Relaxed structures: Fe3CoPt2

Biaxial strain was applied to Fe3CoPt2 in the (010) plane. Positive strain is tensile. Indices refer to the conventional cell of the ordered crystal (P2/m). The atoms and the rest of the lattice relaxed, so that the only stress is the imposed one.

Fe3CoPt2 (P2/m), -1.2% biaxial strain in the (010) plane, spin-polarized, relaxed in PBEsol (VASP):
{"group": "P2/m", "cell": {"a": 4.342, "b": 2.741, "c": 6.321, "beta": 96.82}, "sites": [["Co", "1e", 0.5, 0.5, 0], ["Fe", "1a", 0, 0, 0], ["Fe", "2m", 0.3016, 0, 0.7042], ["Pt", "2n", 0.2106, 0.5, 0.3471]]}

Fe3CoPt2 (P2/m), -2.4% biaxial strain in the (010) plane, spin-polarized, relaxed in PBEsol (VASP):
{"group": "P2/m", "cell": {"a": 4.289, "b": 2.777, "c": 6.244, "beta": 96.82}, "sites": [["Co", "1e", 0.5, 0.5, 0], ["Fe", "1a", 0, 0, 0], ["Fe", "2m", 0.3036, 0, 0.7037], ["Pt", "2n", 0.2091, 0.5, 0.3468]]}

Fe3CoPt2 (P2/m), -3.6% biaxial strain in the (010) plane, spin-polarized, relaxed in PBEsol (VASP):
{"group": "P2/m", "cell": {"a": 4.236, "b": 2.819, "c": 6.168, "beta": 96.82}, "sites": [["Co", "1e", 0.5, 0.5, 0], ["Fe", "1a", 0, 0, 0], ["Fe", "2m", 0.3056, 0, 0.7028], ["Pt", "2n", 0.2077, 0.5, 0.3462]]}

Fe3CoPt2 (P2/m), -3.6% biaxial strain in the (010) plane, other dimensions held, spin-polarized, relaxed in PBEsol (VASP):
{"group": "P2/m", "cell": {"a": 4.236, "b": 2.707, "c": 6.168, "beta": 96.82}, "sites": [["Co", "1e", 0.5, 0.5, 0], ["Fe", "1a", 0, 0, 0], ["Fe", "2m", 0.3019, 0, 0.7043], ["Pt", "2n", 0.2105, 0.5, 0.3473]]}
